Relaxed structures: ZrSi

Films of ZrSi with (100) faces were cut to different thicknesses. Each has the bulk's composition, and bare surfaces. The in-plane lattice was held at the bulk's, and all atoms relaxed.

ZrSi (Pnma), relaxed in optB88-vdW (CP2K):
{"group": "Pnma", "cell": {"a": 7.046, "b": 3.802, "c": 5.33}, "sites": [["Si", "4c", 0.0442, 0.25, 0.6402], ["Zr", "4c", 0.1756, 0.25, 0.1251]]}

The (100) surface of ZrSi (Pnma), 3.5 Å film, relaxed in PBEsol (Quantum ESPRESSO):
4
Lattice="3.7715 0 0 0 5.2748 0 0 0 15.4433" pbc="T T F"
Zr 0.943 0.579 6.723
Si 0.943 3.273 7.261
Si 2.829 2.001 8.182
Zr 2.829 4.695 8.72

The (100) surface of ZrSi (Pnma), 3.5 Å film, relaxed in optB88-vdW (CP2K):
4
Lattice="3.8023 0 0 0 5.3296 0 0 0 15.4433" pbc="T T F"
Zr 0.951 0.573 6.709
Si 0.951 3.29 7.209
Si 2.852 2.039 8.234
Zr 2.852 4.756 8.735

The (100) surface of ZrSi (Pnma), 6.9 Å film, relaxed in PBEsol (Quantum ESPRESSO):
8
Lattice="3.7715 0 0 0 5.2748 0 0 0 18.9177" pbc="T T F"
Zr 0.943 0.617 6.776
Si 0.943 3.303 7.265
Si 2.829 1.975 8.006
Zr 2.829 4.654 8.965
Zr 0.943 2.017 9.952
Si 0.943 4.613 10.911
Si 2.829 0.666 11.653
Zr 2.829 3.255 12.142

The (100) surface of ZrSi (Pnma), 6.9 Å film, relaxed in optB88-vdW (CP2K):
8
Lattice="3.8023 0 0 0 5.3296 0 0 0 18.9177" pbc="T T F"
Zr 0.951 0.619 6.734
Si 0.951 3.333 7.192
Si 2.852 1.998 8.005
Zr 2.852 4.709 8.94
Zr 0.951 2.044 9.977
Si 0.951 4.663 10.912
Si 2.852 0.669 11.726
Zr 2.852 3.284 12.184

The (100) surface of ZrSi (Pnma), 10.4 Å film, relaxed in PBEsol (Quantum ESPRESSO):
12
Lattice="3.7715 0 0 0 5.2748 0 0 0 22.3921" pbc="T T F"
Zr 0.943 0.584 6.78
Si 0.943 3.265 7.262
Si 2.829 1.931 8.004
Zr 2.829 4.621 8.954
Zr 0.943 1.973 9.96
Si 0.943 4.553 10.906
Si 2.829 0.722 11.487
Zr 2.829 3.301 12.432
Zr 0.943 0.654 13.438
Si 0.943 3.344 14.388
Si 2.829 2.01 15.13
Zr 2.829 4.691 15.613

The (100) surface of ZrSi (Pnma), 10.4 Å film, relaxed in optB88-vdW (CP2K):
12
Lattice="3.8023 0 0 0 5.3296 0 0 0 22.3921" pbc="T T F"
Zr 0.951 0.598 6.709
Si 0.951 3.307 7.162
Si 2.852 1.967 7.969
Zr 2.852 4.685 8.911
Zr 0.951 1.996 9.946
Si 0.951 4.586 10.885
Si 2.852 0.744 11.507
Zr 2.852 3.334 12.446
Zr 0.951 0.645 13.481
Si 0.951 3.363 14.424
Si 2.852 2.022 15.23
Zr 2.852 4.732 15.683

The (100) surface of ZrSi (Pnma), 13.9 Å film, relaxed in PBEsol (Quantum ESPRESSO):
16
Lattice="3.7715 0 0 0 5.2748 0 0 0 25.8665" pbc="T T F"
Zr 0.943 0.608 6.772
Si 0.943 3.29 7.268
Si 2.829 1.954 8.002
Zr 2.829 4.643 8.951
Zr 0.943 1.987 9.964
Si 0.943 4.565 10.897
Si 2.829 0.74 11.487
Zr 2.829 3.313 12.416
Zr 0.943 0.675 13.45
Si 0.943 3.377 14.38
Si 2.829 1.928 14.969
Zr 2.829 4.625 15.903
Zr 0.943 2.006 16.915
Si 0.943 4.591 17.865
Si 2.829 0.653 18.598
Zr 2.829 3.245 19.094

The (100) surface of ZrSi (Pnma), 13.9 Å film, relaxed in optB88-vdW (CP2K):
16
Lattice="3.8023 0 0 0 5.3296 0 0 0 25.8665" pbc="T T F"
Zr 0.951 0.614 6.681
Si 0.951 3.325 7.142
Si 2.852 1.982 7.94
Zr 2.852 4.699 8.887
Zr 0.951 2.006 9.923
Si 0.951 4.595 10.851
Si 2.852 0.756 11.477
Zr 2.852 3.342 12.407
Zr 0.951 0.678 13.459
Si 0.951 3.421 14.389
Si 2.852 1.93 15.015
Zr 2.852 4.671 15.943
Zr 0.951 2.034 16.98
Si 0.951 4.646 17.926
Si 2.852 0.66 18.724
Zr 2.852 3.279 19.186
